Relaxed structures: Cd7STe6

One point defect at a time was put into Cd7STe6: Te-on-Cd antisite (site 5 of 7); Te vacancy (site 6 of 6). The perfect cell has 42 atoms. Its lattice was held, and the atoms relaxed.

Cd7STe6 (R3m), relaxed in r2SCAN+rVV10:
{"group": "R3m", "cell": {"a": 4.542, "c": 77.917}, "sites": [["Cd", "3a", 0, 0, 0.1454], ["Cd", "3a", 0, 0, 0.2832], ["Cd", "3a", 0, 0, 0.4299], ["Cd", "3a", 0, 0, 0.5676], ["Cd", "3a", 0, 0, 0.7143], ["Cd", "3a", 0, 0, 0.861], ["Cd", "3a", 0, 0, 0.9988], ["S", "3a", 0, 0, 0.8935], ["Te", "3a", 0, 0, 0.0349], ["Te", "3a", 0, 0, 0.1815], ["Te", "3a", 0, 0, 0.3193], ["Te", "3a", 0, 0, 0.466], ["Te", "3a", 0, 0, 0.6039], ["Te", "3a", 0, 0, 0.7504]]}

A neutral Te-on-Cd antisite (site 5 of 7) in Cd7STe6 (R3m), 42-atom cell, relaxed in HSE06:
42
Lattice="6.8605 -3.9609 0 -6.8605 -3.9609 0 0 2.6406 -26.1575" pbc="T T T"
Cd -0.042 -5.252 -26.059
Cd -2.314 -1.294 -26.043
Cd 2.253 -1.307 -26.041
Te 2.249 -3.955 -25.053
Te -2.328 -3.934 -25.051
Te -0.022 0.035 -25.056
Cd 2.262 -4.005 -22.213
Cd -2.354 -3.916 -22.209
Cd 0.03 0.052 -22.216
Te -0.016 -2.608 -21.312
Te 4.544 -2.634 -21.311
Te -4.585 -2.629 -21.068
Cd 4.437 -2.651 -18.492
Cd -0.054 -2.506 -18.493
S -0.259 -5.123 -18.184
Cd -4.335 -2.772 -18.183
S 2.266 -1.418 -17.749
S -2.207 -1.245 -17.747
Te 0.763 -5.72 -15.897
Cd -2.091 -1.512 -15.211
Cd 2.548 -1.389 -15.213
Te -2.034 -4.107 -14.239
Te 2.537 -4.054 -14.205
Te 0.206 -0.172 -14.198
Cd -2.413 -3.892 -11.505
Cd 2.172 -3.941 -11.34
Cd -0.077 0.083 -11.336
Te -4.64 -2.605 -10.355
Te -0.112 -2.594 -10.424
Te 4.473 -2.573 -10.426
Cd -0.061 -2.605 -7.582
Cd 4.509 -2.605 -7.583
Cd -4.631 -2.611 -7.518
Te -0.069 -5.242 -6.573
Te -2.338 -1.28 -6.567
Te 2.226 -1.299 -6.558
Cd -0.054 -5.247 -3.732
Cd -2.334 -1.29 -3.728
Cd 2.24 -1.299 -3.716
Te -2.335 -3.929 -2.727
Te 2.238 -3.941 -2.726
Te -0.048 0.033 -2.738

A neutral Te-on-Cd antisite (site 5 of 7) in Cd7STe6 (R3m), 42-atom cell, relaxed in PBEsol:
42
Lattice="6.7848 -3.9172 0 -6.7848 -3.9172 0 0 2.6115 -25.8552" pbc="T T T"
Cd -0.044 -5.188 -25.751
Cd -2.283 -1.279 -25.735
Cd 2.232 -1.293 -25.734
Te 2.228 -3.912 -24.754
Te -0.017 0.039 -24.759
Te -2.303 -3.887 -24.745
Cd 0.049 0.058 -21.95
Cd 2.247 -3.971 -21.946
Cd -2.333 -3.864 -21.931
Te -0.006 -2.579 -21.065
Te 4.504 -2.605 -21.064
Te -4.532 -2.595 -20.782
Cd 4.379 -2.631 -18.268
Cd -0.047 -2.458 -18.27
S -0.284 -5.047 -18.058
Cd -4.275 -2.745 -17.924
S 2.24 -1.417 -17.538
S -2.168 -1.217 -17.536
Te 0.745 -5.651 -15.781
Cd -2.043 -1.509 -15.028
Cd 2.544 -1.39 -15.029
Te -1.942 -4.103 -14.097
Te 2.522 -4.025 -14.031
Te 0.223 -0.173 -14.026
Cd -2.403 -3.844 -11.4
Cd 2.123 -3.9 -11.217
Cd -0.094 0.094 -11.214
Te -0.134 -2.558 -10.315
Te 4.4 -2.535 -10.318
Te -4.596 -2.58 -10.234
Cd -0.069 -2.573 -7.505
Cd 4.446 -2.577 -7.507
Cd -4.586 -2.585 -7.427
Te -0.08 -5.183 -6.505
Te -2.318 -1.263 -6.491
Te 2.192 -1.289 -6.478
Cd -0.06 -5.188 -3.697
Cd -2.312 -1.274 -3.684
Cd 2.21 -1.286 -3.666
Te -2.312 -3.885 -2.69
Te 2.207 -3.9 -2.689
Te -0.052 0.036 -2.702

A neutral Te-on-Cd antisite (site 5 of 7) in Cd7STe6 (R3m), 42-atom cell, relaxed in r2SCAN:
42
Lattice="6.8548 -3.9576 0 -6.8548 -3.9576 0 0 2.6384 -26.1246" pbc="T T T"
Cd -0.044 -5.244 -26.022
Cd -2.308 -1.293 -26.005
Cd 2.254 -1.307 -26.004
Te 2.249 -3.953 -25.016
Te -2.327 -3.929 -25.009
Te -0.018 0.038 -25.02
Cd 2.263 -4.01 -22.178
Cd -2.355 -3.909 -22.167
Cd 0.042 0.059 -22.182
Te -0.01 -2.603 -21.287
Te 4.544 -2.634 -21.285
Te -4.578 -2.626 -21.012
Cd 4.428 -2.663 -18.466
Cd -0.041 -2.485 -18.468
S -0.291 -5.096 -18.204
Cd -4.305 -2.782 -18.13
S 2.269 -1.434 -17.723
S -2.186 -1.234 -17.721
Te 0.762 -5.715 -15.941
Cd -2.066 -1.52 -15.186
Cd 2.565 -1.404 -15.188
Te -2.003 -4.122 -14.228
Te 2.547 -4.064 -14.183
Te 0.223 -0.177 -14.176
Cd -2.431 -3.881 -11.504
Cd 2.148 -3.936 -11.334
Cd -0.094 0.093 -11.329
Te -0.13 -2.585 -10.417
Te 4.449 -2.564 -10.42
Te -4.65 -2.6 -10.339
Cd -0.065 -2.6 -7.579
Cd 4.498 -2.604 -7.581
Cd -4.632 -2.61 -7.503
Te -0.077 -5.237 -6.568
Te -2.339 -1.278 -6.558
Te 2.219 -1.3 -6.547
Cd -0.058 -5.241 -3.731
Cd -2.334 -1.288 -3.722
Cd 2.236 -1.299 -3.707
Te -2.335 -3.925 -2.72
Te 2.233 -3.939 -2.719
Te -0.051 0.035 -2.732

A neutral Te-on-Cd antisite (site 5 of 7) in Cd7STe6 (R3m), 42-atom cell, relaxed in r2SCAN+rVV10:
42
Lattice="6.8124 -3.9331 0 -6.8124 -3.9331 0 0 2.6221 -25.9723" pbc="T T T"
Cd -0.047 -5.208 -25.874
Cd -2.291 -1.284 -25.85
Cd 2.241 -1.301 -25.849
Te -2.314 -3.904 -24.855
Te 2.234 -3.932 -24.866
Te -0.016 0.042 -24.872
Cd 0.049 0.065 -22.052
Cd 2.248 -3.993 -22.046
Cd -2.343 -3.882 -22.03
Te -0.007 -2.584 -21.164
Te 4.516 -2.62 -21.162
Te -4.548 -2.61 -20.868
Cd 4.409 -2.66 -18.355
Cd -0.025 -2.469 -18.358
S -0.284 -5.067 -18.132
Cd -4.25 -2.781 -18.011
S 2.266 -1.439 -17.611
S -2.156 -1.228 -17.609
Te 0.766 -5.686 -15.875
Cd -2.021 -1.527 -15.087
Cd 2.578 -1.415 -15.088
Te -1.941 -4.125 -14.144
Te 2.542 -4.065 -14.096
Te 0.249 -0.173 -14.086
Cd -2.455 -3.836 -11.452
Cd 2.093 -3.899 -11.275
Cd -0.128 0.118 -11.268
Te -0.166 -2.549 -10.364
Te 4.383 -2.53 -10.368
Te -4.649 -2.57 -10.273
Cd -4.605 -2.594 -7.453
Cd -0.068 -2.579 -7.545
Cd 4.463 -2.585 -7.548
Te -0.084 -5.2 -6.537
Te -2.327 -1.265 -6.52
Te 2.2 -1.293 -6.504
Cd -0.06 -5.206 -3.718
Cd -2.32 -1.279 -3.702
Cd 2.222 -1.292 -3.68
Te -2.32 -3.899 -2.7
Te 2.217 -3.917 -2.7
Te -0.052 0.039 -2.717

A neutral Te vacancy (site 6 of 6) in Cd7STe6 (R3m), 42-atom cell, relaxed in HSE06:
41
Lattice="6.8605 -3.9609 0 -6.8605 -3.9609 0 0 2.6406 -26.1575" pbc="T T T"
Cd 2.287 -2.222 -25.313
Te 0.127 -0.063 -25.011
Te 4.447 -0.063 -25.011
Cd 2.287 -3.628 -22.843
Cd -2.254 -3.741 -22.144
Cd -0.033 0.219 -22.144
Te -4.574 -2.269 -21.459
Te 0.091 -2.465 -21.308
Te 4.482 -2.465 -21.308
Cd -4.574 -2.412 -18.571
Cd 0.029 -2.49 -18.475
Cd 4.545 -2.49 -18.475
S -0.004 -5.131 -17.84
S -2.283 -1.17 -17.84
S 2.287 -1.125 -17.849
Cd 0.009 -5.181 -15.288
Cd -2.296 -1.22 -15.288
Cd 2.287 -1.193 -15.297
Te -2.28 -3.864 -14.253
Te 2.287 -3.85 -14.257
Te -0.007 0.097 -14.253
Cd 2.287 -3.953 -11.413
Cd -2.286 -3.949 -11.415
Cd -0.001 0.012 -11.415
Te -4.574 -2.644 -10.379
Te 0.002 -2.633 -10.383
Te 4.572 -2.633 -10.383
Cd -4.574 -2.756 -7.534
Cd 0.02 -2.707 -7.542
Cd 4.553 -2.707 -7.542
Te 0.01 -5.361 -6.541
Te -2.297 -1.4 -6.541
Te 2.287 -1.428 -6.435
Cd 0.106 -5.356 -3.715
Cd -2.393 -1.396 -3.715
Cd 2.287 -1.672 -3.556
Te -2.29 -4.102 -2.787
Te 0.003 -0.141 -2.787
Te 2.287 -4.223 -2.339
Cd -1.79 -4.265 -0.068
Cd -0.497 -0.304 -0.068

A neutral Te vacancy (site 6 of 6) in Cd7STe6 (R3m), 42-atom cell, relaxed in PBEsol:
41
Lattice="6.7848 -3.9172 0 -6.7848 -3.9172 0 0 2.6115 -25.8552" pbc="T T T"
Cd 2.262 -2.231 -25.075
Te 0.176 -0.064 -24.717
Te 4.347 -0.064 -24.717
Cd 2.262 -3.601 -22.635
Cd -2.23 -3.706 -21.891
Cd -0.032 0.212 -21.891
Te -4.523 -2.232 -21.224
Te 0.111 -2.456 -21.082
Te 4.413 -2.456 -21.082
Cd -4.523 -2.406 -18.362
Cd 0.026 -2.478 -18.267
Cd 4.497 -2.478 -18.267
S -0.009 -5.09 -17.659
S -2.253 -1.173 -17.659
S 2.262 -1.12 -17.669
Cd 0.008 -5.135 -15.127
Cd -2.269 -1.218 -15.127
Cd 2.262 -1.189 -15.137
Te -2.255 -3.831 -14.095
Te 2.262 -3.816 -14.103
Te -0.007 0.087 -14.095
Cd -2.261 -3.903 -11.286
Cd 2.262 -3.908 -11.286
Cd -0.001 0.014 -11.286
Te -4.523 -2.612 -10.251
Te 0.002 -2.6 -10.258
Te 4.521 -2.6 -10.258
Cd -4.523 -2.717 -7.434
Cd 0.02 -2.663 -7.446
Cd 4.503 -2.663 -7.446
Te 0.01 -5.288 -6.449
Te -2.272 -1.37 -6.449
Te 2.262 -1.402 -6.336
Cd 0.105 -5.281 -3.648
Cd -2.367 -1.364 -3.648
Cd 2.262 -1.641 -3.487
Te -2.267 -4.041 -2.736
Te 0.006 -0.123 -2.736
Te 2.262 -4.168 -2.262
Cd -1.783 -4.189 -0.031
Cd 6.306 -4.189 -0.031

A neutral Te vacancy (site 6 of 6) in Cd7STe6 (R3m), 42-atom cell, relaxed in r2SCAN:
41
Lattice="6.8548 -3.9576 0 -6.8548 -3.9576 0 0 2.6384 -26.1246" pbc="T T T"
Cd 2.285 -2.234 -25.302
Te 0.142 -0.059 -24.969
Te 4.428 -0.059 -24.969
Cd 2.285 -3.633 -22.862
Cd -2.251 -3.741 -22.102
Cd -0.034 0.216 -22.102
Te -4.57 -2.258 -21.436
Te 0.106 -2.474 -21.286
Te 4.464 -2.474 -21.286
Cd 0.029 -2.494 -18.45
Cd 4.541 -2.494 -18.45
Cd -4.57 -2.419 -18.55
S -0.007 -5.134 -17.832
S -2.278 -1.177 -17.832
S 2.285 -1.123 -17.841
Cd 0.009 -5.182 -15.281
Cd -2.294 -1.225 -15.281
Cd 2.285 -1.194 -15.29
Te 2.285 -3.849 -14.251
Te -2.277 -3.864 -14.243
Te -0.007 0.093 -14.243
Cd -2.284 -3.945 -11.406
Cd 2.285 -3.95 -11.407
Cd -0.001 0.012 -11.406
Te -4.57 -2.64 -10.365
Te 0.002 -2.63 -10.37
Te 4.568 -2.63 -10.37
Cd -4.57 -2.752 -7.521
Cd 0.021 -2.7 -7.531
Cd 4.548 -2.7 -7.531
Te 0.01 -5.352 -6.525
Te -2.295 -1.395 -6.525
Te 2.285 -1.424 -6.415
Cd 0.107 -5.345 -3.699
Cd -2.392 -1.387 -3.699
Cd 2.285 -1.668 -3.538
Te -2.29 -4.093 -2.77
Te 0.005 -0.135 -2.77
Te 2.285 -4.217 -2.312
Cd -1.797 -4.244 -0.048
Cd -0.488 -0.286 -0.048

A neutral Te vacancy (site 6 of 6) in Cd7STe6 (R3m), 42-atom cell, relaxed in r2SCAN+rVV10:
41
Lattice="6.8124 -3.9331 0 -6.8124 -3.9331 0 0 2.6221 -25.9723" pbc="T T T"
Cd -1.848 -1.538 -25.963
Cd 6.39 -1.538 -25.963
Cd 2.271 -2.257 -25.224
Te 0.171 -0.057 -24.823
Te 4.37 -0.057 -24.823
Cd 2.271 -3.657 -22.792
Cd -2.238 -3.74 -21.975
Cd -0.033 0.193 -21.975
Te -4.542 -2.256 -21.316
Te 0.125 -2.493 -21.185
Te 4.417 -2.493 -21.185
Cd 0.03 -2.5 -18.359
Cd 4.511 -2.5 -18.359
Cd -4.542 -2.423 -18.448
S 2.271 -1.129 -17.757
S -0.013 -5.123 -17.748
S -2.258 -1.19 -17.748
Cd 0.006 -5.163 -15.206
Cd -2.276 -1.23 -15.206
Cd 2.271 -1.197 -15.214
Te -2.264 -3.851 -14.163
Te 2.271 -3.836 -14.178
Te -0.007 0.082 -14.163
Cd -2.271 -3.919 -11.341
Cd 2.271 -3.927 -11.347
Cd 0.001 0.014 -11.341
Te -4.542 -2.621 -10.294
Te 0.004 -2.612 -10.306
Te 4.538 -2.612 -10.306
Cd -4.542 -2.723 -7.462
Cd 0.023 -2.668 -7.482
Cd 4.519 -2.668 -7.482
Te 0.007 -5.302 -6.472
Te -2.278 -1.369 -6.472
Te 2.271 -1.402 -6.357
Cd 0.098 -5.286 -3.659
Cd -2.369 -1.353 -3.659
Cd 2.271 -1.625 -3.495
Te -2.28 -4.036 -2.723
Te 0.009 -0.103 -2.723
Te 2.271 -4.167 -2.279
